Na2YSbS4 (P2/m)

Na2YSbS4 was modelled from Na2LaSbTe4 (P2/m) by replacing La by Y, then replacing Te by S.

We optimised the atoms and lattice with plane-wave r2SCAN in our DFT code, keeping the symmetry. We then ran the hybrid HSE06 (our DFT code) and the hybrid DD-r2SCANH (VASP) on the result. For comparison we relaxed it with PBEsol (our DFT code).

Computing times, on virtual CPUs of a shared AMD EPYC server
Method | k-points | One run
r2SCAN (our DFT code) | 4×7×4 | 35 s on 1 CPU
PBEsol (our DFT code) | 4×7×4 | 22 s on 1 CPU
DD-r2SCANH (VASP) | 3×4×2 | not given
HSE06 (our DFT code) | 3×4×2 | 35 s on 1 CPU
One run is the wall time to compute the 8-atom cell from scratch, at fixed geometry with those k-points, plus any analysis of its bands, orbitals and charges, which differs between methods. One run of DD-r2SCANH (VASP) leaves out the run for its permittivity.

Spin-orbit coupling is left out of the properties listed below, though the crystal holds Sb. The formation energy's elemental references include the S8 molecule. DD-r2SCANH is a dielectric-dependent global hybrid on r2SCAN, whose share of exact exchange is 1/ε∞. By the cell's electronic permittivity in r2SCAN, 1/ε∞ is 15.5%.

{"space_group": "P2/m (No. 10)", "abc_angstrom": [6.92, 3.968, 7.013], "angles": [90, 109, 90], "sites": [["Na", "1a", 0, 0, 0], ["Na", "1e", 0.5, 0.5, 0], ["Sb", "1g", 0.5, 0, 0.5], ["S", "2m", 0.2422, 0, 0.7282], ["S", "2n", 0.2544, 0.5, 0.2694], ["Y", "1f", 0, 0.5, 0.5]]}

Na has 6 S at 2.91 to 2.92 Å; Y has 6 S at 2.75 Å; Sb has 6 S at 2.76 to 2.77 Å.

At 0 K, r2SCAN finds it unstable, with imaginary vibration at the zone centre (down to 34i cm⁻¹), though PBEsol finds no imaginary vibration at the zone centre.

Property | Method and value
Band gap (eV) | r2SCAN gives 1.76, HSE06 gives 2.08, PBEsol gives 1.45, DD-r2SCANH gives 2.45
Formation energy (eV/atom) | r2SCAN gives −1.472, PBEsol gives −1.301
Volume per atom (Å³) | r2SCAN gives 22.76, PBEsol gives 22.27
Mean static permittivity | PBEsol gives 35.7
Bulk modulus (GPa) | PBEsol gives 47
Harmonic-mean hole mass (m_e) | r2SCAN gives 0.49, PBEsol gives 0.45

In r2SCAN the gap is indirect; the valence edge is mainly S p and Sb s; the conduction edge is mainly Sb p.